Relaxed structures: W3Si4

In W3Si4, every Si atom was replaced by Ge or As. Each began in the structure of W3Si4, and the atoms and the lattice relaxed within its symmetry.

W3Si4 (I4/mmm), relaxed in r2SCAN+SOC:
{"group": "I4/mmm", "cell": {"a": 3.182, "c": 18.989}, "sites": [["Si", "4e", 0, 0, 0.1405], ["Si", "4e", 0, 0, 0.4312], ["W", "2a", 0, 0, 0], ["W", "4e", 0, 0, 0.295]]}

W3Si4 (I4/mmm), relaxed in HSE06:
{"group": "I4/mmm", "cell": {"a": 3.177, "c": 18.973}, "sites": [["Si", "4e", 0, 0, 0.1406], ["Si", "4e", 0, 0, 0.4314], ["W", "2a", 0, 0, 0], ["W", "4e", 0, 0, 0.2949]]}

W3Ge4 (I4/mmm), relaxed in r2SCAN+SOC:
{"group": "I4/mmm", "cell": {"a": 3.282, "c": 19.647}, "sites": [["Ge", "4e", 0, 0, 0.145], ["Ge", "4e", 0, 0, 0.4316], ["W", "2a", 0, 0, 0], ["W", "4e", 0, 0, 0.2929]]}

W3Ge4 (I4/mmm), relaxed in HSE06:
{"group": "I4/mmm", "cell": {"a": 3.274, "c": 19.592}, "sites": [["Ge", "4e", 0, 0, 0.1446], ["Ge", "4e", 0, 0, 0.4316], ["W", "2a", 0, 0, 0], ["W", "4e", 0, 0, 0.2927]]}

W3As4 (I4/mmm), unstable to distortion according to a learned potential, relaxed in r2SCAN+SOC:
{"group": "I4/mmm", "cell": {"a": 3.279, "c": 21.123}, "sites": [["As", "4e", 0, 0, 0.1566], ["As", "4e", 0, 0, 0.4341], ["W", "2a", 0, 0, 0], ["W", "4e", 0, 0, 0.2931]]}

W3As4 (I4/mmm), unstable to distortion according to a learned potential, relaxed in HSE06:
{"group": "I4/mmm", "cell": {"a": 3.284, "c": 20.383}, "sites": [["As", "4e", 0, 0, 0.1535], ["As", "4e", 0, 0, 0.4322], ["W", "2a", 0, 0, 0], ["W", "4e", 0, 0, 0.2962]]}

W3As4 (I4/mmm), held on the lattice of W3Si4, relaxed in r2SCAN:
{"group": "I4/mmm", "cell": {"a": 3.182, "c": 18.998}, "sites": [["As", "4e", 0, 0, 0.1479], ["As", "4e", 0, 0, 0.431], ["W", "2a", 0, 0, 0], ["W", "4e", 0, 0, 0.2969]]}

W3As4 (I4/mmm), held on the lattice of W3Si4, relaxed in PBEsol:
{"group": "I4/mmm", "cell": {"a": 3.172, "c": 19.018}, "sites": [["As", "4e", 0, 0, 0.1473], ["As", "4e", 0, 0, 0.4309], ["W", "2a", 0, 0, 0], ["W", "4e", 0, 0, 0.2964]]}

W3As4 (I4/mmm), held on the lattice of W3Si4, relaxed in r2SCAN+SOC:
{"group": "I4/mmm", "cell": {"a": 3.182, "c": 18.989}, "sites": [["As", "4e", 0, 0, 0.1479], ["As", "4e", 0, 0, 0.431], ["W", "2a", 0, 0, 0], ["W", "4e", 0, 0, 0.2969]]}

W3As4 (I4/mmm), held on the lattice of W3Si4, relaxed in HSE06:
{"group": "I4/mmm", "cell": {"a": 3.177, "c": 18.973}, "sites": [["As", "4e", 0, 0, 0.1476], ["As", "4e", 0, 0, 0.4308], ["W", "2a", 0, 0, 0], ["W", "4e", 0, 0, 0.2975]]}
